Relaxed structures: ZrTiSe4

Hydrostatic pressure was applied to ZrTiSe4. The atoms and the lattice relaxed at each pressure.

ZrTiSe4 (P-4m2), at 1.5 GPa, relaxed in PBEsol (Quantum ESPRESSO):
{"group": "P-4m2", "cell": {"a": 4.475, "c": 6.463}, "sites": [["Se", "2g", 0, 0.5, 0.3039], ["Se", "2g", 0, 0.5, 0.7845], ["Ti", "1c", 0.5, 0.5, 0.5], ["Zr", "1a", 0, 0, 0]]}

ZrTiSe4 (P-4m2), at 4.5 GPa, relaxed in PBEsol (Quantum ESPRESSO):
{"group": "P-4m2", "cell": {"a": 4.432, "c": 6.39}, "sites": [["Se", "2g", 0, 0.5, 0.3019], ["Se", "2g", 0, 0.5, 0.7818], ["Ti", "1c", 0.5, 0.5, 0.5], ["Zr", "1a", 0, 0, 0]]}
